Crystal record: MnFe3Pt4Ni5 (Cm)

MnFe3Pt4Ni5 was derived from Fe4Pt4Ni5 (I4/m) by replacing 25% of the Fe by Mn in an ordered pattern.

Structure relaxed by r2SCAN in a DFT program. Relaxed separately: PBEsol and the machine-learned potential PET-OMat-S.

Computing times, on virtual CPUs of a shared AMD EPYC server
Method | k-points | One run
r2SCAN | 10×10×10 | 6.5 min on 12 CPUs
PBEsol | 10×10×10 | 5.8 min on 8 CPUs
PET-OMat-S | n/a | under 1 s on 1 CPU
One run is the wall time to compute the 13-atom cell from scratch, at fixed geometry with those k-points, plus any analysis of its bands, orbitals and charges, which differs between methods.

r2SCAN tends to overstate a metal's moments. The formation energy's elemental references include antiferromagnetic fcc Mn. Bulk MnFe3Pt4Ni5 was computed with parallel spins. At its relaxed geometry under PBEsol, one antiparallel start ends within 15 meV per magnetic atom, so the true order is left open.

The crystal is monoclinic (Cm). Its primitive cell in POSCAR format:
MnFe3Pt4Ni5
1.0
0 0 -3.7251
4.7434 -4.7118 -1.8625
-4.7432 -4.7115 1.8625
Mn Fe Ni Pt
1 3 5 4
Direct
0.7789 0.0816 0.6393
0.2215 0.9182 0.3612
0.8601 0.3589 0.0792
0.1379 0.641 0.9169
0.0034 0.9988 0.0056
0.5431 0.138 0.2242
0.4604 0.8579 0.7787
0.6822 0.7751 0.1395
0.3186 0.2274 0.8646
0.3714 0.5357 0.2784
0.6253 0.4669 0.7176
0.9096 0.7151 0.5342
0.0876 0.2855 0.4607

Property | Method and value
Formation energy (eV/atom) | r2SCAN gives −0.243, PBEsol gives −0.119, PET-OMat-S gives −0.154
Spin moment per atom (μB) | r2SCAN gives 1.42, PBEsol gives 1.28
Volume per atom (Å³) | r2SCAN gives 12.81, PBEsol gives 12.42, PET-OMat-S gives 12.93
Bulk modulus (GPa) | PET-OMat-S gives 182

It has no band gap in r2SCAN.

At 0 K, PET-OMat-S finds no imaginary vibration in a supercell of 26 atoms.